In2Ga2GeO8 (C2/m)

The starting structure is that of Ga4GeO8 (C2/m), with half of the Ga replaced by In in one ordered arrangement.

The geometry is from r2SCAN (VASP, 520 eV cutoff) under symmetry constraints. Single-point runs followed with revTPSS (VASP). Values from PBEsol (VASP) and the machine-learned potential MACE-MPA-0 follow a separate relaxation.

Computing times, on virtual CPUs of a shared Intel Xeon server
Method | k-points | One run
r2SCAN (VASP) | 8×8×8 | 3.8 min on 16 CPUs
PBEsol (VASP) | 8×8×8 | 4.5 min on 8 CPUs
revTPSS (VASP) | 8×8×8 | 7.5 min on 12 CPUs
MACE-MPA-0 | n/a | under 1 s on 1 CPU
One run is the wall time to compute the 13-atom cell from scratch, at fixed geometry with those k-points, plus any analysis of its bands, orbitals and charges, which differs between methods.

The crystal is monoclinic, C2/m (No. 12), with a = 12.954 Å, b = 3.152 Å, c = 9.747 Å, β = 125.2°. Its sites are O 4i (0.0964, 0, 0.700), 4i (0.4559, 0, 0.083), 4i (0.3579, 0, 0.542), 4i (0.1585, 0, 0.193); Ga 4i (0.4693, 0, 0.281); Ge 2a (0, 0, 0); In 4i (0.2369, 0, 0.646). In has 6 O at 2.08 to 2.31 Å; Ga has 4 O at 1.84 to 1.88 Å; Ge has 6 O at 1.82 to 2.00 Å.

At 0 K, MACE-MPA-0 finds no imaginary vibration in a supercell of 26 atoms.

Property | r2SCAN | PBEsol | MACE-MPA-0 | revTPSS
Band gap (eV) | 2.20 | 1.52 | n/a | 1.70
Formation energy (eV/atom) | −1.934 | −1.791 | −1.848 | n/a
Volume per atom (Å³) | 12.51 | 12.51 | 12.96 | n/a
Bulk modulus (GPa) | n/a | n/a | 133 | n/a
Harmonic-mean electron mass (m_e) | 0.255 | 0.232 | n/a | 0.229

In r2SCAN the gap is direct; the valence edge is mainly O p; the conduction edge is mainly O s and In s.